Relaxed structures: MgSc4ZnO8

In MgSc4ZnO8, one Zn atom in 4 was replaced by Li, B or In. All runs used one cell of 56 atoms, in which the atoms and the lattice relaxed.

MgSc4ZnO8 (R3m), relaxed in r2SCAN+rVV10:
{"group": "R3m", "cell": {"a": 6.19, "c": 14.834}, "sites": [["Mg", "3a", 0, 0, 0.5004], ["O", "3a", 0, 0, 0.2572], ["O", "3a", 0, 0, 0.7422], ["O", "9b", 0.0215, 0.5108, 0.2538], ["O", "9b", 0.1781, 0.3561, 0.0806], ["Sc", "3a", 0, 0, 0.1216], ["Sc", "9b", 0.1685, 0.337, 0.3325], ["Zn", "3a", 0, 0, 0.8779]]}

Li substituting for Zn in MgSc4ZnO8 (R3m), 1 in 4, relaxed in r2SCAN:
{"group": "R3m", "cell": {"a": 12.43, "c": 14.86}, "sites": [["Li", "3a", 0, 0, 0.876], ["Mg", "3a", 0, 0, 0.5008], ["Mg", "9b", 0.1669, 0.3338, 0.8338], ["O", "3a", 0, 0, 0.2572], ["O", "3a", 0, 0, 0.7374], ["O", "9b", 0.0003, 0.5001, 0.2571], ["O", "9b", 0.0776, 0.1552, 0.4142], ["O", "9b", 0.0925, 0.1851, 0.922], ["O", "9b", 0.1567, 0.0783, 0.5866], ["O", "9b", 0.1672, 0.3344, 0.0761], ["O", "9b", 0.178, 0.089, 0.0807], ["O", "18c", 0.0111, 0.2558, 0.7473], ["O", "18c", 0.0892, 0.4134, 0.9207], ["Sc", "3a", 0, 0, 0.1209], ["Sc", "9b", 0.0821, 0.1642, 0.6672], ["Sc", "9b", 0.167, 0.334, 0.455], ["Sc", "9b", 0.1679, 0.084, 0.333], ["Sc", "18c", 0.0021, 0.2501, 0.9982], ["Zn", "9b", 0.1669, 0.3337, 0.211]]}

Li substituting for Zn in MgSc4ZnO8 (R3m), 1 in 4, relaxed in PBEsol:
{"group": "R3m", "cell": {"a": 12.386, "c": 14.815}, "sites": [["Li", "3a", 0, 0, 0.8765], ["Mg", "3a", 0, 0, 0.5008], ["Mg", "9b", 0.1669, 0.3339, 0.8338], ["O", "3a", 0, 0, 0.2572], ["O", "3a", 0, 0, 0.7372], ["O", "9b", 0.0002, 0.5001, 0.257], ["O", "9b", 0.0777, 0.1554, 0.414], ["O", "9b", 0.0923, 0.1846, 0.9223], ["O", "9b", 0.1568, 0.0784, 0.5868], ["O", "9b", 0.1672, 0.3344, 0.076], ["O", "9b", 0.1777, 0.0889, 0.0805], ["O", "18c", 0.0109, 0.2556, 0.7471], ["O", "18c", 0.0891, 0.4135, 0.921], ["Sc", "3a", 0, 0, 0.121], ["Sc", "9b", 0.0821, 0.1642, 0.6672], ["Sc", "9b", 0.167, 0.3339, 0.4549], ["Sc", "9b", 0.168, 0.084, 0.3331], ["Sc", "18c", 0.0021, 0.25, 0.9981], ["Zn", "9b", 0.1669, 0.3338, 0.2111]]}

Li substituting for Zn in MgSc4ZnO8 (R3m), 1 in 4, relaxed in r2SCAN+rVV10:
{"group": "R3m", "cell": {"a": 12.4, "c": 14.82}, "sites": [["Li", "3a", 0, 0, 0.8762], ["Mg", "3a", 0, 0, 0.5008], ["Mg", "9b", 0.1669, 0.3337, 0.8338], ["O", "3a", 0, 0, 0.2572], ["O", "3a", 0, 0, 0.7379], ["O", "9b", 0.0004, 0.5002, 0.2572], ["O", "9b", 0.0775, 0.1551, 0.4143], ["O", "9b", 0.0922, 0.1844, 0.9217], ["O", "9b", 0.1567, 0.0783, 0.5865], ["O", "9b", 0.1672, 0.3344, 0.0761], ["O", "9b", 0.1782, 0.0891, 0.0808], ["O", "18c", 0.0112, 0.256, 0.7474], ["O", "18c", 0.0891, 0.4133, 0.9205], ["Sc", "3a", 0, 0, 0.1209], ["Sc", "9b", 0.0821, 0.1642, 0.6673], ["Sc", "9b", 0.167, 0.3339, 0.4551], ["Sc", "9b", 0.168, 0.084, 0.3331], ["Sc", "18c", 0.002, 0.25, 0.9982], ["Zn", "9b", 0.1669, 0.3338, 0.2111]]}

B substituting for Zn in MgSc4ZnO8 (R3m), 1 in 4, relaxed in r2SCAN:
{"group": "R3m", "cell": {"a": 12.304, "c": 15.105}, "sites": [["B", "3a", 0, 0, 0.0763], ["Mg", "3a", 0, 0, 0.5024], ["Mg", "9b", 0.0032, 0.5016, 0.5031], ["O", "3a", 0, 0, 0.2703], ["O", "3a", 0, 0, 0.7425], ["O", "9b", 0.0026, 0.5013, 0.7436], ["O", "9b", 0.0791, 0.1581, 0.4175], ["O", "9b", 0.0895, 0.1789, 0.9165], ["O", "9b", 0.1327, 0.0663, 0.0708], ["O", "9b", 0.1575, 0.0788, 0.5889], ["O", "9b", 0.1683, 0.3367, 0.5932], ["O", "18c", 0.0161, 0.2623, 0.7485], ["O", "18c", 0.0895, 0.4098, 0.9202], ["Sc", "3a", 0, 0, 0.8758], ["Sc", "9b", 0.0021, 0.5011, 0.8772], ["Sc", "9b", 0.085, 0.17, 0.6684], ["Sc", "9b", 0.1627, 0.0814, 0.3372], ["Sc", "18c", 0.0012, 0.25, 0.9996], ["Zn", "9b", 0.1673, 0.3347, 0.458]]}

B substituting for Zn in MgSc4ZnO8 (R3m), 1 in 4, relaxed in PBEsol:
{"group": "R3m", "cell": {"a": 12.259, "c": 15.065}, "sites": [["B", "3a", 0, 0, 0.0764], ["Mg", "3a", 0, 0, 0.5024], ["Mg", "9b", 0.0024, 0.5012, 0.5028], ["O", "3a", 0, 0, 0.2704], ["O", "3a", 0, 0, 0.7424], ["O", "9b", 0.0028, 0.5014, 0.7439], ["O", "9b", 0.0791, 0.1582, 0.4171], ["O", "9b", 0.0892, 0.1784, 0.9168], ["O", "9b", 0.1335, 0.0667, 0.071], ["O", "9b", 0.1578, 0.0789, 0.5891], ["O", "9b", 0.1683, 0.3367, 0.5931], ["O", "18c", 0.0157, 0.2621, 0.7481], ["O", "18c", 0.0893, 0.41, 0.9205], ["Sc", "3a", 0, 0, 0.8755], ["Sc", "9b", 0.002, 0.501, 0.8774], ["Sc", "9b", 0.0851, 0.1701, 0.6683], ["Sc", "9b", 0.1628, 0.0814, 0.3373], ["Sc", "18c", 0.0011, 0.2498, 0.9996], ["Zn", "9b", 0.1674, 0.3348, 0.4578]]}

B substituting for Zn in MgSc4ZnO8 (R3m), 1 in 4, relaxed in r2SCAN+rVV10:
{"group": "R3m", "cell": {"a": 12.276, "c": 15.051}, "sites": [["B", "3a", 0, 0, 0.0777], ["Mg", "3a", 0, 0, 0.5022], ["Mg", "9b", 0.0026, 0.5013, 0.5029], ["O", "3a", 0, 0, 0.2691], ["O", "3a", 0, 0, 0.7424], ["O", "9b", 0.0024, 0.5012, 0.7435], ["O", "9b", 0.0791, 0.1582, 0.4173], ["O", "9b", 0.0894, 0.1789, 0.9166], ["O", "9b", 0.1331, 0.0666, 0.0719], ["O", "9b", 0.1573, 0.0787, 0.5886], ["O", "9b", 0.1684, 0.3367, 0.593], ["O", "18c", 0.0159, 0.2621, 0.7486], ["O", "18c", 0.0894, 0.4097, 0.9201], ["Sc", "3a", 0, 0, 0.8757], ["Sc", "9b", 0.0021, 0.501, 0.8772], ["Sc", "9b", 0.085, 0.17, 0.6683], ["Sc", "9b", 0.1628, 0.0814, 0.3369], ["Sc", "18c", 0.0012, 0.2499, 0.9997], ["Zn", "9b", 0.1674, 0.3348, 0.4579]]}

In substituting for Zn in MgSc4ZnO8 (R3m), 1 in 4, spin-polarized, relaxed in r2SCAN:
{"group": "R3m", "cell": {"a": 12.467, "c": 14.972}, "sites": [["In", "3a", 0, 0, 0.8782], ["Mg", "3a", 0, 0, 0.4992], ["Mg", "9b", 0.1684, 0.3368, 0.834], ["O", "3a", 0, 0, 0.2575], ["O", "3a", 0, 0, 0.7323], ["O", "9b", 0.0778, 0.1555, 0.4139], ["O", "9b", 0.0963, 0.1926, 0.9231], ["O", "9b", 0.1561, 0.078, 0.5854], ["O", "9b", 0.1677, 0.3354, 0.0766], ["O", "9b", 0.1677, 0.3354, 0.5904], ["O", "9b", 0.1773, 0.0886, 0.0794], ["O", "18c", 0.0109, 0.2537, 0.7472], ["O", "18c", 0.0895, 0.4136, 0.9215], ["Sc", "3a", 0, 0, 0.1221], ["Sc", "9b", 0.0828, 0.1656, 0.6621], ["Sc", "9b", 0.1668, 0.3335, 0.4551], ["Sc", "9b", 0.1676, 0.0838, 0.3328], ["Sc", "18c", 0.0027, 0.2546, 0.0009], ["Zn", "9b", 0.0003, 0.5002, 0.8782]]}

In substituting for Zn in MgSc4ZnO8 (R3m), 1 in 4, spin-polarized, relaxed in PBEsol:
{"group": "R3m", "cell": {"a": 12.419, "c": 14.934}, "sites": [["In", "3a", 0, 0, 0.8777], ["Mg", "3a", 0, 0, 0.4991], ["Mg", "9b", 0.1682, 0.3365, 0.834], ["O", "3a", 0, 0, 0.2575], ["O", "3a", 0, 0, 0.7318], ["O", "9b", 0.0779, 0.1559, 0.4137], ["O", "9b", 0.0958, 0.1916, 0.9235], ["O", "9b", 0.1563, 0.0782, 0.5855], ["O", "9b", 0.1677, 0.3353, 0.0765], ["O", "9b", 0.1679, 0.3357, 0.5904], ["O", "9b", 0.1769, 0.0885, 0.0793], ["O", "18c", 0.0107, 0.2535, 0.747], ["O", "18c", 0.0894, 0.4134, 0.9217], ["Sc", "3a", 0, 0, 0.1223], ["Sc", "9b", 0.0828, 0.1657, 0.6618], ["Sc", "9b", 0.1668, 0.3337, 0.4551], ["Sc", "9b", 0.1677, 0.0839, 0.3328], ["Sc", "18c", 0.0026, 0.2545, 0.0011], ["Zn", "9b", 0.0004, 0.5002, 0.8784]]}

In substituting for Zn in MgSc4ZnO8 (R3m), 1 in 4, spin-polarized, relaxed in r2SCAN+rVV10:
{"group": "R3m", "cell": {"a": 12.44, "c": 14.924}, "sites": [["In", "3a", 0, 0, 0.8784], ["Mg", "3a", 0, 0, 0.4993], ["Mg", "9b", 0.1685, 0.3369, 0.834], ["O", "3a", 0, 0, 0.2575], ["O", "3a", 0, 0, 0.7327], ["O", "9b", 0.0777, 0.1554, 0.4141], ["O", "9b", 0.0962, 0.1925, 0.9229], ["O", "9b", 0.1562, 0.0781, 0.5853], ["O", "9b", 0.1677, 0.3354, 0.0767], ["O", "9b", 0.1678, 0.3355, 0.5904], ["O", "9b", 0.1774, 0.0887, 0.0795], ["O", "18c", 0.0111, 0.2538, 0.7473], ["O", "18c", 0.0895, 0.4137, 0.9213], ["Sc", "3a", 0, 0, 0.122], ["Sc", "9b", 0.0828, 0.1657, 0.6622], ["Sc", "9b", 0.1668, 0.3335, 0.455], ["Sc", "9b", 0.1676, 0.0838, 0.3328], ["Sc", "18c", 0.0027, 0.2546, 0.0009], ["Zn", "9b", 0.0003, 0.5001, 0.8782]]}
